Tetragonal ZrGe4SiN8 from first principles

This crystal was derived from SnGe4SiN8 (I-4; itself made from Ge3N4 by substitution) by replacing Sn by Zr.

VASP relaxed the cell in r2SCAN, with PBE PAW potentials (N, Si, Ge_d, Zr_sv), a 520 eV cutoff, Gaussian smearing of 0.02 eV. That geometry also served for the hybrid HSE06 (VASP). A copy was also relaxed with PBEsol (VASP).

Computing times, on virtual CPUs of a shared AMD EPYC server
Method | k-points | One run
r2SCAN (VASP) | 5×5×5 | 4.9 min on 2 CPUs
PBEsol (VASP) | 5×5×5 | 3 min on 1 CPU
SCAN+rVV10 (VASP) | 5×5×5 | 3 min on 4 CPUs
RS-DDH (VASP) | 3×3×3 | 6.2 min on 16 CPUs
HSE06 (VASP) | 3×3×3 | 8.3 min on 16 CPUs
One run is the wall time to compute the 14-atom cell from scratch, at fixed geometry with those k-points, plus any analysis of its bands, orbitals and charges, which differs between methods. One run of RS-DDH (VASP) leaves out the run for its permittivity. Semilocal runs correct the energies, forces and stresses of HSE06 (VASP) for a coarse k-mesh, and a single run's time leaves them out.

The HSE06 k-mesh is coarse, which can put its gap about 0.05 eV off.

The crystal is tetragonal (I-4). Its primitive cell in POSCAR format:
ZrGe4SiN8
1.0
-3.4625 3.4625 3.4374
3.4625 -3.4625 3.4374
3.4625 3.4625 -3.4374
N Si Ge Zr
8 1 4 1
Direct
0.8228 0.0763 0.6827
0.3677 0.0984 0.7955
0.4278 0.6323 0.7307
0.9016 0.6971 0.2693
0.9237 0.6064 0.7466
0.3029 0.5722 0.2045
0.8598 0.1772 0.2534
0.3936 0.1402 0.3173
0.75 0.25 0.5
0.001 0.865 0.6275
0.2375 0.3735 0.3725
0.135 0.7625 0.136
0.6265 0.999 0.864
0.5 0.5 0

Zr has 4 N at 2.01 Å; Si has 4 N at 1.79 Å; Ge has 4 N at 1.81 to 1.93 Å.

Band gap (eV): r2SCAN gives 2.30, HSE06 gives 3.27, PBEsol gives 1.85
Formation energy (eV/atom): r2SCAN gives −0.480, PBEsol gives −0.458
Volume per atom (Å³): r2SCAN gives 11.77, PBEsol gives 11.75
Mean static permittivity: PBEsol gives 16.9
Harmonic-mean electron mass (m_e): r2SCAN gives 0.275, PBEsol gives 0.268
Mean electronic permittivity: PBEsol gives 6.13

In r2SCAN the gap is nearly direct; the valence edge is mainly N p; the conduction edge is mainly N s and Ge s.

At 0 K, r2SCAN finds it unstable against strain.